Relaxed structures: CaAg2In

In CaAg2In, every Ag atom was replaced by Cu, Cd or Au. Each began in the structure of CaAg2In, and the atoms and the lattice relaxed within its symmetry.

CaAg2In (Fm-3m), relaxed in TPSS (VASP):
{"group": "Fm-3m", "cell": {"a": 6.995}, "sites": [["Ag", "8c", 0.25, 0.25, 0.25], ["Ca", "4a", 0, 0, 0], ["In", "4b", 0, 0, 0.5]]}

CaAg2In (Fm-3m), relaxed in r2SCAN-L (VASP):
{"group": "Fm-3m", "cell": {"a": 7.047}, "sites": [["Ag", "8c", 0.25, 0.25, 0.25], ["Ca", "4a", 0, 0, 0], ["In", "4b", 0, 0, 0.5]]}

CaCu2In (Fm-3m), unstable to distortion according to a learned potential, relaxed in PBEsol (VASP):
{"group": "Fm-3m", "cell": {"a": 6.587}, "sites": [["Ca", "4a", 0, 0, 0], ["Cu", "8c", 0.25, 0.25, 0.25], ["In", "4b", 0, 0, 0.5]]}

CaCu2In (Fm-3m), unstable to distortion according to a learned potential, relaxed in r2SCAN-L (VASP):
{"group": "Fm-3m", "cell": {"a": 6.667}, "sites": [["Ca", "4a", 0, 0, 0], ["Cu", "8c", 0.25, 0.25, 0.25], ["In", "4b", 0, 0, 0.5]]}

CaCd2In (Fm-3m), unstable to distortion according to a learned potential, relaxed in PBEsol (VASP):
{"group": "Fm-3m", "cell": {"a": 7.2}, "sites": [["Ca", "4a", 0, 0, 0], ["Cd", "8c", 0.25, 0.25, 0.25], ["In", "4b", 0, 0, 0.5]]}

CaCd2In (Fm-3m), unstable to distortion according to a learned potential, relaxed in r2SCAN-L (VASP):
{"group": "Fm-3m", "cell": {"a": 7.323}, "sites": [["Ca", "4a", 0, 0, 0], ["Cd", "8c", 0.25, 0.25, 0.25], ["In", "4b", 0, 0, 0.5]]}

CaAu2In (Fm-3m), relaxed in TPSS (VASP):
{"group": "Fm-3m", "cell": {"a": 6.983}, "sites": [["Au", "8c", 0.25, 0.25, 0.25], ["Ca", "4a", 0, 0, 0], ["In", "4b", 0, 0, 0.5]]}

CaAu2In (Fm-3m), relaxed in r2SCAN-L (VASP):
{"group": "Fm-3m", "cell": {"a": 7.041}, "sites": [["Au", "8c", 0.25, 0.25, 0.25], ["Ca", "4a", 0, 0, 0], ["In", "4b", 0, 0, 0.5]]}

CaCd2In (Fm-3m), held on the lattice of CaAg2In, relaxed in r2SCAN (VASP):
{"group": "Fm-3m", "cell": {"a": 7.01}, "sites": [["Ca", "4a", 0, 0, 0], ["Cd", "8c", 0.25, 0.25, 0.25], ["In", "4b", 0, 0, 0.5]]}

CaCd2In (Fm-3m), held on the lattice of CaAg2In, relaxed in PBEsol (VASP):
{"group": "Fm-3m", "cell": {"a": 6.928}, "sites": [["Ca", "4a", 0, 0, 0], ["Cd", "8c", 0.25, 0.25, 0.25], ["In", "4b", 0, 0, 0.5]]}

CaCd2In (Fm-3m), held on the lattice of CaAg2In, relaxed in r2SCAN-L (VASP):
{"group": "Fm-3m", "cell": {"a": 7.047}, "sites": [["Ca", "4a", 0, 0, 0], ["Cd", "8c", 0.25, 0.25, 0.25], ["In", "4b", 0, 0, 0.5]]}
